Orthorhombic RbFeTlF6 from first principles

The starting structure is that of CsCuTlF6 (Imma), with Cu replaced by Fe, and Cs replaced by Rb.

VASP relaxed the atoms and the lattice in PBE+U, with PBE PAW potentials (F, Fe_pv, Rb_sv, Tl_d), a 520 eV cutoff, Gaussian smearing of 0.05 eV, U = 5.3 eV on Fe d and 4×4×4 k-points along the computed cell's own vectors. r2SCAN was run once at that geometry, with no U, from the same starting spins. The spins are collinear and spin–orbit coupling is left out, so no moment has an orbital part. An atom's moment is the part within a sphere round it, so the atoms' moments needn't add up to the cell's. In a test, such moments on V to Ni lay typically 0.2 to 0.4 μB from measured ordered moments. In a test, a search of spin orders like the one below ended with antiparallel spins for three in four known antiferromagnets, and with parallel ones for seven in eight ferromagnets.

Computing times, on virtual CPUs of a shared Intel Xeon server
Method | k-points | Work | Runs | Total CPU time
PBE+U (VASP) | 4×4×4 | 1 cell of 18 atoms, relaxed | 6 | 4.3 h
r2SCAN (VASP) | 4×4×4 | 1 cell of 18 atoms, fixed geometry | 1 | 2.2 h
A total includes any relaxation, mostly from another method's geometry, and further runs for band edges, spin states, other properties or references, whose cells and meshes can differ.

A machine-learned potential finds that the relaxed structure, once disturbed, distorts and gains about 47 meV per atom or more. The atoms moved far, or the cell changed much in shape, as it relaxed. So its bonds may not be those of the starting structure. In a metal, r2SCAN tends to overstate moments. The PBE+U formation energy is against the pure elements, each relaxed by the same method but with no U on Fe. It includes the fitted corrections of Wang et al. (2021) that the Materials Project uses: −0.462 eV for each F and −2.256 eV for each Fe. In a test on known compounds, such values lay typically 0.05 eV per atom from measured enthalpies, and over 0.18 in one case of ten. It doesn't show whether the crystal is stable against other compounds.

The crystal is orthorhombic (Imma). Its 18-atom cell in fractional coordinates:
a, b, c = 7.644, 7.644, 7.644 Å; α, β, γ = 119.44°, 117.71°, 92.49°
F 0.3603 0.1103 0.25
F 0.041 0.791 0.25
F 0.302 0.6027 0.146
F 0.9567 0.156 0.354
F 0.302 0.156 0.6994
F 0.9567 0.6027 0.8006
F 0.6397 0.8897 0.75
F 0.959 0.209 0.75
F 0.698 0.3973 0.854
F 0.0433 0.844 0.646
F 0.698 0.844 0.3006
F 0.0433 0.3973 0.1994
Fe 0 0 0.5
Fe 0 0.5 0
Rb 0.3398 0.5898 0.75
Rb 0.6602 0.4102 0.25
Tl 0 0 0
Tl 0.5 0 0.5

Spin moments in μB, in the same order of atoms:
PBE+U: 0.00 0.00 −0.08 0.08 0.08 −0.08 0.00 0.00 −0.08 0.08 0.08 −0.08 4.40 −4.40 0.00 0.00 0.00 0.00
r2SCAN: 0.00 0.00 −0.11 0.11 0.11 −0.11 0.00 0.00 −0.11 0.11 0.11 −0.11 4.24 −4.24 0.00 0.00 0.00 0.00

Net spin moment of the 18-atom cell: PBE+U gives 0.00 μB, r2SCAN gives 0.00 μB
Formation energy: PBE+U gives −2.566 eV/atom
Volume: PBE+U gives 17.90 Å³ per atom

In PBE+U the state given has antiparallel spins that cancel, and no gap or one of under 0.1 eV. Its spins started with sizes of 5 μB on Fe. The crystal was first relaxed from a start with parallel spins, and one other pattern of signs was then tried at that geometry. That lay 31 meV per atom of Fe below the first state, so it was relaxed in its turn and is the one given. The first had parallel spins, with a net moment of 9.64 μB for this cell. An order that wasn't tried may lie lower. The relaxation kept the symmetry of the atoms and their starting spins. Any distortions of under 0.02 Å were then averaged out.